Relaxed structures: HfO2

One point defect at a time was put into HfO2: O vacancy; Hf interstitial. The perfect cell has 27 atoms. Its lattice was held, and the atoms relaxed.

HfO2 (P-3m1), relaxed in r2SCAN+D3(BJ) (VASP):
{"group": "P-3m1", "cell": {"a": 3.214, "c": 4.59}, "sites": [["Hf", "1a", 0, 0, 0], ["O", "2d", "1/3", "2/3", 0.7921]]}

A neutral O vacancy in HfO2 (P-3m1), 27-atom cell, relaxed in r2SCAN+D3(BJ) (VASP):
{"group": "R3m", "cell": {"a": 9.643, "c": 13.769}, "sites": [["Hf", "9b", 0.2218, 0.1109, 0.78], ["Hf", "9b", 0.222, 0.4441, 0.7793], ["Hf", "9b", 0.2222, 0.4444, 0.1082], ["O", "3a", 0, 0, 0.3719], ["O", "3a", 0, 0, 0.7105], ["O", "9b", 0.1099, 0.2198, 0.5122], ["O", "9b", 0.1109, 0.2218, 0.8497], ["O", "9b", 0.1111, 0.2222, 0.1789], ["O", "18c", 0.0011, 0.3322, 0.7086]]}

A neutral O vacancy in HfO2 (P-3m1), 27-atom cell, relaxed in PBE+D3(BJ) (VASP):
{"group": "R3m", "cell": {"a": 9.681, "c": 13.9}, "sites": [["Hf", "9b", 0.2217, 0.1109, 0.7804], ["Hf", "9b", 0.222, 0.4439, 0.7792], ["Hf", "9b", 0.2222, 0.4444, 0.1078], ["O", "3a", 0, 0, 0.3714], ["O", "3a", 0, 0, 0.7107], ["O", "9b", 0.1097, 0.2195, 0.5121], ["O", "9b", 0.111, 0.222, 0.8502], ["O", "9b", 0.1111, 0.5555, 0.8455], ["O", "18c", 0.0012, 0.332, 0.7084]]}

A neutral Hf interstitial in HfO2 (P-3m1), 27-atom cell, spin-polarized, relaxed in r2SCAN+D3(BJ) (VASP):
{"group": "R-3m", "cell": {"a": 9.643, "c": 13.769}, "sites": [["Hf", "6c", 0, 0, 0.1139], ["Hf", "6c", 0, 0, 0.3397], ["Hf", "18g", 0, 0.3248, 0.5], ["O", "18h", 0.0889, 0.5444, 0.7542], ["O", "18h", 0.1012, 0.2024, 0.7699], ["O", "18h", 0.1074, 0.2147, 0.4191]]}

A neutral Hf interstitial in HfO2 (P-3m1), 27-atom cell, spin-polarized, relaxed in PBE+D3(BJ) (VASP):
{"group": "R-3m", "cell": {"a": 9.681, "c": 13.9}, "sites": [["Hf", "6c", 0, 0, 0.1162], ["Hf", "6c", 0, 0, 0.3401], ["Hf", "18g", 0, 0.3253, 0.5], ["O", "18h", 0.0895, 0.5448, 0.7538], ["O", "18h", 0.1013, 0.2026, 0.7691], ["O", "18h", 0.1073, 0.2145, 0.4192]]}
